Relaxed structures: Ag5BiO5

Biaxial strain was applied to Ag5BiO5 in the (001) plane. Positive strain is tensile. Indices refer to the conventional cell of the ordered crystal (C2/m). The atoms and the rest of the lattice relaxed, so that the only stress is the imposed one.

Ag5BiO5 (C2/m), unstable to distortion according to a learned potential, relaxed in PBEsol (VASP):
{"group": "C2/m", "cell": {"a": 10.967, "b": 4.424, "c": 7.005, "beta": 114.02}, "sites": [["Ag", "2a", 0, 0, 0], ["Ag", "4i", 0.1422, 0.5, 0.89], ["Ag", "4i", 0.1486, 0.5, 0.3042], ["Bi", "2c", 0, 0, 0.5], ["O", "2d", 0, 0.5, 0.5], ["O", "4i", 0.1294, 0, 0.3234], ["O", "4i", 0.1733, 0, 0.7951]]}

Ag5BiO5 (C2/m), -0.8% biaxial strain in the (001) plane, relaxed in r2SCAN (VASP):
{"group": "C2/m", "cell": {"a": 11.326, "b": 4.369, "c": 7.136, "beta": 115.66}, "sites": [["Ag", "2a", 0, 0, 0], ["Ag", "4i", 0.1392, 0.5, 0.8946], ["Ag", "4i", 0.156, 0.5, 0.3071], ["Bi", "2c", 0, 0, 0.5], ["O", "2d", 0, 0.5, 0.5], ["O", "4i", 0.1222, 0, 0.3329], ["O", "4i", 0.1667, 0, 0.7908]]}

Ag5BiO5 (C2/m), -0.8% biaxial strain in the (001) plane, relaxed in PBEsol (VASP):
{"group": "C2/m", "cell": {"a": 10.868, "b": 4.388, "c": 7.032, "beta": 112.81}, "sites": [["Ag", "2a", 0, 0, 0], ["Ag", "4i", 0.1452, 0.5, 0.8898], ["Ag", "4i", 0.1472, 0.5, 0.301], ["Bi", "2c", 0, 0, 0.5], ["O", "2d", 0, 0.5, 0.5], ["O", "4i", 0.1297, 0, 0.3191], ["O", "4i", 0.1716, 0, 0.7922]]}

Ag5BiO5 (C2/m), +0.8% biaxial strain in the (001) plane, relaxed in r2SCAN (VASP):
{"group": "C2/m", "cell": {"a": 11.532, "b": 4.439, "c": 7.092, "beta": 117.24}, "sites": [["Ag", "2a", 0, 0, 0], ["Ag", "4i", 0.1366, 0.5, 0.8931], ["Ag", "4i", 0.1575, 0.5, 0.3109], ["Bi", "2c", 0, 0, 0.5], ["O", "2d", 0, 0.5, 0.5], ["O", "4i", 0.1209, 0, 0.3366], ["O", "4i", 0.1692, 0, 0.7953]]}

Ag5BiO5 (C2/m), +0.8% biaxial strain in the (001) plane, relaxed in PBEsol (VASP):
{"group": "C2/m", "cell": {"a": 11.062, "b": 4.458, "c": 6.982, "beta": 114.98}, "sites": [["Ag", "2a", 0, 0, 0], ["Ag", "4i", 0.1401, 0.5, 0.8893], ["Ag", "4i", 0.1497, 0.5, 0.3063], ["Bi", "2c", 0, 0, 0.5], ["O", "2d", 0, 0.5, 0.5], ["O", "4i", 0.129, 0, 0.3268], ["O", "4i", 0.1746, 0, 0.7977]]}

Ag5BiO5 (C2/m), +1.6% biaxial strain in the (001) plane, relaxed in r2SCAN (VASP):
{"group": "C2/m", "cell": {"a": 11.624, "b": 4.474, "c": 7.072, "beta": 117.89}, "sites": [["Ag", "2a", 0, 0, 0], ["Ag", "4i", 0.1356, 0.5, 0.892], ["Ag", "4i", 0.158, 0.5, 0.3122], ["Bi", "2c", 0, 0, 0.5], ["O", "2d", 0, 0.5, 0.5], ["O", "4i", 0.1205, 0, 0.3385], ["O", "4i", 0.1699, 0, 0.7979]]}

Ag5BiO5 (C2/m), +1.6% biaxial strain in the (001) plane, relaxed in PBEsol (VASP):
{"group": "C2/m", "cell": {"a": 11.15, "b": 4.494, "c": 6.962, "beta": 115.87}, "sites": [["Ag", "2a", 0, 0, 0], ["Ag", "4i", 0.1383, 0.5, 0.8883], ["Ag", "4i", 0.1506, 0.5, 0.3076], ["Bi", "2c", 0, 0, 0.5], ["O", "2d", 0, 0.5, 0.5], ["O", "4i", 0.1286, 0, 0.3302], ["O", "4i", 0.1757, 0, 0.8001]]}

Ag5BiO5 (C2/m), +1.6% biaxial strain in the (001) plane, other dimensions held, relaxed in r2SCAN (VASP):
{"group": "C2/m", "cell": {"a": 11.622, "b": 4.474, "c": 7.135, "beta": 116.88}, "sites": [["Ag", "2a", 0, 0, 0], ["Ag", "4i", 0.1411, 0.5, 0.8898], ["Ag", "4i", 0.1563, 0.5, 0.3086], ["Bi", "2c", 0, 0, 0.5], ["O", "2d", 0, 0.5, 0.5], ["O", "4i", 0.1177, 0, 0.3325], ["O", "4i", 0.17, 0, 0.7914]]}

Ag5BiO5 (C2/m), +1.6% biaxial strain in the (001) plane, other dimensions held, relaxed in PBEsol (VASP):
{"group": "C2/m", "cell": {"a": 11.15, "b": 4.494, "c": 7.025, "beta": 114.39}, "sites": [["Ag", "2a", 0, 0, 0], ["Ag", "4i", 0.1456, 0.5, 0.8861], ["Ag", "4i", 0.1464, 0.5, 0.3014], ["Bi", "2c", 0, 0, 0.5], ["O", "2d", 0, 0.5, 0.5], ["O", "4i", 0.1252, 0, 0.3212], ["O", "4i", 0.1757, 0, 0.7928]]}
